Relaxed structures: SrLaAuIn

In SrLaAuIn, one La atom in 8 was replaced by Ca, Ba or Lu. All runs used one cell of 32 atoms, in which the atoms and the lattice relaxed.

SrLaAuIn (F-43m), relaxed in PBEsol:
{"group": "F-43m", "cell": {"a": 7.678}, "sites": [["Au", "4d", 0.25, 0.25, 0.75], ["In", "4c", 0.25, 0.25, 0.25], ["La", "4b", 0, 0, 0.5], ["Sr", "4a", 0, 0, 0]]}

SrLaAuIn (F-43m), relaxed in r2SCAN+SOC:
{"group": "F-43m", "cell": {"a": 7.779}, "sites": [["Au", "4d", 0.25, 0.25, 0.75], ["In", "4c", 0.25, 0.25, 0.25], ["La", "4b", 0, 0, 0.5], ["Sr", "4a", 0, 0, 0]]}

SrLaAuIn (F-43m), relaxed in HSE06:
{"group": "F-43m", "cell": {"a": 7.821}, "sites": [["Au", "4d", 0.25, 0.25, 0.75], ["In", "4c", 0.25, 0.25, 0.25], ["La", "4b", 0, 0, 0.5], ["Sr", "4a", 0, 0, 0]]}

SrLaAuIn (F-43m), relaxed in HSE12s:
{"group": "F-43m", "cell": {"a": 7.84}, "sites": [["Au", "4d", 0.25, 0.25, 0.75], ["In", "4c", 0.25, 0.25, 0.25], ["La", "4b", 0, 0, 0.5], ["Sr", "4a", 0, 0, 0]]}

Ca substituting for La in SrLaAuIn (F-43m), 1 in 8, relaxed in r2SCAN:
{"group": "F-43m", "cell": {"a": 15.567}, "sites": [["Au", "16e", 0.1218, 0.1218, 0.6218], ["Au", "16e", 0.1247, 0.1247, 0.1247], ["Ca", "4d", 0.25, 0.25, 0.75], ["In", "16e", 0.125, 0.125, 0.875], ["In", "16e", 0.1253, 0.1253, 0.3747], ["La", "4c", 0.25, 0.25, 0.25], ["La", "24f", 0, 0, 0.2501], ["Sr", "4a", 0, 0, 0], ["Sr", "4b", 0, 0, 0.5], ["Sr", "24g", 0.0029, 0.25, 0.75]]}

Ca substituting for La in SrLaAuIn (F-43m), 1 in 8, relaxed in PBEsol:
{"group": "F-43m", "cell": {"a": 15.337}, "sites": [["Au", "16e", 0.1217, 0.1217, 0.6217], ["Au", "16e", 0.1245, 0.1245, 0.1245], ["Ca", "4d", 0.25, 0.25, 0.75], ["In", "16e", 0.1252, 0.1252, 0.3748], ["In", "16e", 0.1252, 0.1252, 0.8748], ["La", "4c", 0.25, 0.25, 0.25], ["La", "24f", 0, 0, 0.2498], ["Sr", "4a", 0, 0, 0], ["Sr", "4b", 0, 0, 0.5], ["Sr", "24g", 0.0026, 0.25, 0.75]]}

Ca substituting for La in SrLaAuIn (F-43m), 1 in 8, relaxed in r2SCAN+SOC:
{"group": "F-43m", "cell": {"a": 15.538}, "sites": [["Au", "16e", 0.1213, 0.1213, 0.6213], ["Au", "16e", 0.1245, 0.1245, 0.1245], ["Ca", "4d", 0.25, 0.25, 0.75], ["In", "16e", 0.1251, 0.1251, 0.8749], ["In", "16e", 0.1253, 0.1253, 0.3747], ["La", "4c", 0.25, 0.25, 0.25], ["La", "24f", 0, 0, 0.25], ["Sr", "4a", 0, 0, 0], ["Sr", "4b", 0, 0, 0.5], ["Sr", "24g", 0.0028, 0.25, 0.75]]}

Ca substituting for La in SrLaAuIn (F-43m), 1 in 8, relaxed in HSE06:
{"group": "F-43m", "cell": {"a": 15.632}, "sites": [["Au", "16e", 0.1207, 0.1207, 0.6207], ["Au", "16e", 0.1244, 0.1244, 0.1244], ["Ca", "4d", 0.25, 0.25, 0.75], ["In", "16e", 0.1244, 0.1244, 0.8756], ["In", "16e", 0.1252, 0.1252, 0.3748], ["La", "4c", 0.25, 0.25, 0.25], ["La", "24f", 0, 0, 0.2502], ["Sr", "4a", 0, 0, 0], ["Sr", "4b", 0, 0, 0.5], ["Sr", "24g", 0.0029, 0.25, 0.75]]}

Ca substituting for La in SrLaAuIn (F-43m), 1 in 8, relaxed in HSE12s:
{"group": "F-43m", "cell": {"a": 15.67}, "sites": [["Au", "16e", 0.121, 0.121, 0.621], ["Au", "16e", 0.1244, 0.1244, 0.1244], ["Ca", "4d", 0.25, 0.25, 0.75], ["In", "16e", 0.1245, 0.1245, 0.8755], ["In", "16e", 0.1252, 0.1252, 0.3748], ["La", "4c", 0.25, 0.25, 0.25], ["La", "24f", 0, 0, 0.2502], ["Sr", "4a", 0, 0, 0], ["Sr", "4b", 0, 0, 0.5], ["Sr", "24g", 0.0028, 0.25, 0.75]]}

Ba substituting for La in SrLaAuIn (F-43m), 1 in 8, relaxed in r2SCAN:
{"group": "F-43m", "cell": {"a": 15.657}, "sites": [["Au", "16e", 0.1174, 0.1174, 0.6174], ["Au", "16e", 0.1243, 0.1243, 0.1243], ["Ba", "4d", 0.25, 0.25, 0.75], ["In", "16e", 0.1213, 0.1213, 0.8787], ["In", "16e", 0.1252, 0.1252, 0.3748], ["La", "4c", 0.25, 0.25, 0.25], ["La", "24f", 0, 0, 0.2505], ["Sr", "4a", 0, 0, 0], ["Sr", "4b", 0, 0, 0.5], ["Sr", "24g", 0.0012, 0.25, 0.75]]}

Ba substituting for La in SrLaAuIn (F-43m), 1 in 8, relaxed in PBEsol:
{"group": "F-43m", "cell": {"a": 15.418}, "sites": [["Au", "16e", 0.1176, 0.1176, 0.6176], ["Au", "16e", 0.1245, 0.1245, 0.1245], ["Ba", "4d", 0.25, 0.25, 0.75], ["In", "16e", 0.1214, 0.1214, 0.8786], ["In", "16e", 0.1251, 0.1251, 0.3749], ["La", "4c", 0.25, 0.25, 0.25], ["La", "24f", 0, 0, 0.2504], ["Sr", "4a", 0, 0, 0], ["Sr", "4b", 0, 0, 0.5], ["Sr", "24g", 0.0017, 0.25, 0.75]]}

Ba substituting for La in SrLaAuIn (F-43m), 1 in 8, relaxed in r2SCAN+SOC:
{"group": "F-43m", "cell": {"a": 15.627}, "sites": [["Au", "16e", 0.1171, 0.1171, 0.6171], ["Au", "16e", 0.1238, 0.1238, 0.1238], ["Ba", "4d", 0.25, 0.25, 0.75], ["In", "16e", 0.1213, 0.1213, 0.8787], ["In", "16e", 0.125, 0.125, 0.375], ["La", "4c", 0.25, 0.25, 0.25], ["La", "24f", 0, 0, 0.2506], ["Sr", "4a", 0, 0, 0], ["Sr", "4b", 0, 0, 0.5], ["Sr", "24g", 0.0012, 0.25, 0.75]]}

Ba substituting for La in SrLaAuIn (F-43m), 1 in 8, relaxed in HSE06:
{"group": "F-43m", "cell": {"a": 15.715}, "sites": [["Au", "16e", 0.1172, 0.1172, 0.6172], ["Au", "16e", 0.1236, 0.1236, 0.1236], ["Ba", "4d", 0.25, 0.25, 0.75], ["In", "16e", 0.1211, 0.1211, 0.8789], ["In", "16e", 0.1251, 0.1251, 0.3749], ["La", "4c", 0.25, 0.25, 0.25], ["La", "24f", 0, 0, 0.2507], ["Sr", "4a", 0, 0, 0], ["Sr", "4b", 0, 0, 0.5], ["Sr", "24g", 0.001, 0.25, 0.75]]}

Ba substituting for La in SrLaAuIn (F-43m), 1 in 8, relaxed in HSE12s:
{"group": "F-43m", "cell": {"a": 15.753}, "sites": [["Au", "16e", 0.1174, 0.1174, 0.6174], ["Au", "16e", 0.1237, 0.1237, 0.1237], ["Ba", "4d", 0.25, 0.25, 0.75], ["In", "16e", 0.1211, 0.1211, 0.8789], ["In", "16e", 0.1251, 0.1251, 0.3749], ["La", "4c", 0.25, 0.25, 0.25], ["La", "24f", 0, 0, 0.2507], ["Sr", "4a", 0, 0, 0], ["Sr", "4b", 0, 0, 0.5], ["Sr", "24g", 0.001, 0.25, 0.75]]}

Lu substituting for La in SrLaAuIn (F-43m), 1 in 8, relaxed in r2SCAN:
{"group": "F-43m", "cell": {"a": 15.524}, "sites": [["Au", "16e", 0.1243, 0.1243, 0.1243], ["Au", "16e", 0.1387, 0.1387, 0.6387], ["In", "16e", 0.1249, 0.1249, 0.3751], ["In", "16e", 0.1293, 0.1293, 0.8707], ["La", "4c", 0.25, 0.25, 0.25], ["La", "24f", 0, 0, 0.2502], ["Lu", "4d", 0.25, 0.25, 0.75], ["Sr", "4a", 0, 0, 0], ["Sr", "4b", 0, 0, 0.5], ["Sr", "24g", 0.0006, 0.25, 0.25]]}

Lu substituting for La in SrLaAuIn (F-43m), 1 in 8, relaxed in PBEsol:
{"group": "F-43m", "cell": {"a": 15.295}, "sites": [["Au", "16e", 0.1248, 0.1248, 0.1248], ["Au", "16e", 0.1363, 0.1363, 0.6363], ["In", "16e", 0.1249, 0.1249, 0.3751], ["In", "16e", 0.1293, 0.1293, 0.8707], ["La", "4c", 0.25, 0.25, 0.25], ["La", "24f", 0, 0, 0.2499], ["Lu", "4d", 0.25, 0.25, 0.75], ["Sr", "4a", 0, 0, 0], ["Sr", "4b", 0, 0, 0.5], ["Sr", "24g", 0.0007, 0.25, 0.25]]}

Lu substituting for La in SrLaAuIn (F-43m), 1 in 8, relaxed in r2SCAN+SOC:
{"group": "F-43m", "cell": {"a": 15.495}, "sites": [["Au", "16e", 0.1244, 0.1244, 0.1244], ["Au", "16e", 0.1392, 0.1392, 0.6392], ["In", "16e", 0.1248, 0.1248, 0.3752], ["In", "16e", 0.1298, 0.1298, 0.8702], ["La", "4c", 0.25, 0.25, 0.25], ["La", "24f", 0, 0, 0.2499], ["Lu", "4d", 0.25, 0.25, 0.75], ["Sr", "4a", 0, 0, 0], ["Sr", "4b", 0, 0, 0.5], ["Sr", "24g", 0.0009, 0.25, 0.25]]}

Lu substituting for La in SrLaAuIn (F-43m), 1 in 8, relaxed in HSE06:
{"group": "F-43m", "cell": {"a": 15.582}, "sites": [["Au", "16e", 0.1244, 0.1244, 0.1244], ["Au", "16e", 0.1371, 0.1371, 0.6371], ["In", "16e", 0.1251, 0.1251, 0.3749], ["In", "16e", 0.1289, 0.1289, 0.8711], ["La", "4c", 0.25, 0.25, 0.25], ["La", "24f", 0, 0, 0.2503], ["Lu", "4d", 0.25, 0.25, 0.75], ["Sr", "4a", 0, 0, 0], ["Sr", "4b", 0, 0, 0.5], ["Sr", "24g", 0.0003, 0.25, 0.25]]}

Lu substituting for La in SrLaAuIn (F-43m), 1 in 8, relaxed in HSE12s:
{"group": "F-43m", "cell": {"a": 15.62}, "sites": [["Au", "16e", 0.1244, 0.1244, 0.1244], ["Au", "16e", 0.1371, 0.1371, 0.6371], ["In", "16e", 0.1251, 0.1251, 0.3749], ["In", "16e", 0.1288, 0.1288, 0.8712], ["La", "4c", 0.25, 0.25, 0.25], ["La", "24f", 0, 0, 0.2502], ["Lu", "4d", 0.25, 0.25, 0.75], ["Sr", "4a", 0, 0, 0], ["Sr", "4b", 0, 0, 0.5], ["Sr", "24g", 0.0003, 0.25, 0.25]]}
